Relaxed structures: Co2Pt2PdNi

Biaxial strain was applied to Co2Pt2PdNi in the (001) plane. Positive strain is tensile. Indices refer to the conventional cell of the ordered crystal (C2/m). The atoms and the rest of the lattice relaxed, so that the only stress is the imposed one.

Co2Pt2PdNi (C2/m), -1% biaxial strain in the (001) plane, spin-polarized, relaxed in PBE (VASP):
{"group": "C2/m", "cell": {"a": 8.201, "b": 3.776, "c": 5.336, "beta": 106.0}, "sites": [["Co", "4i", 0.1693, 0.5, 0.8371], ["Ni", "2c", 0, 0, 0.5], ["Pd", "2a", 0, 0, 0], ["Pt", "4i", 0.1668, 0.5, 0.3323]]}

Co2Pt2PdNi (C2/m), -0.5% biaxial strain in the (001) plane, spin-polarized, relaxed in PBE (VASP):
{"group": "C2/m", "cell": {"a": 8.242, "b": 3.795, "c": 5.319, "beta": 106.29}, "sites": [["Co", "4i", 0.1694, 0.5, 0.837], ["Ni", "2c", 0, 0, 0.5], ["Pd", "2a", 0, 0, 0], ["Pt", "4i", 0.1668, 0.5, 0.3323]]}

Co2Pt2PdNi (C2/m), +0.5% biaxial strain in the (001) plane, spin-polarized, relaxed in PBE (VASP):
{"group": "C2/m", "cell": {"a": 8.325, "b": 3.833, "c": 5.287, "beta": 106.93}, "sites": [["Co", "4i", 0.1696, 0.5, 0.8368], ["Ni", "2c", 0, 0, 0.5], ["Pd", "2a", 0, 0, 0], ["Pt", "4i", 0.1668, 0.5, 0.3323]]}

Co2Pt2PdNi (C2/m), +1% biaxial strain in the (001) plane, spin-polarized, relaxed in PBE (VASP):
{"group": "C2/m", "cell": {"a": 8.366, "b": 3.852, "c": 5.273, "beta": 107.27}, "sites": [["Co", "4i", 0.1696, 0.5, 0.8366], ["Ni", "2c", 0, 0, 0.5], ["Pd", "2a", 0, 0, 0], ["Pt", "4i", 0.1668, 0.5, 0.3323]]}

Co2Pt2PdNi (C2/m), +1% biaxial strain in the (001) plane, other dimensions held, spin-polarized, relaxed in PBE (VASP):
{"group": "C2/m", "cell": {"a": 8.366, "b": 3.852, "c": 5.307, "beta": 106.76}, "sites": [["Co", "4i", 0.1697, 0.5, 0.8369], ["Ni", "2c", 0, 0, 0.5], ["Pd", "2a", 0, 0, 0], ["Pt", "4i", 0.1669, 0.5, 0.3324]]}
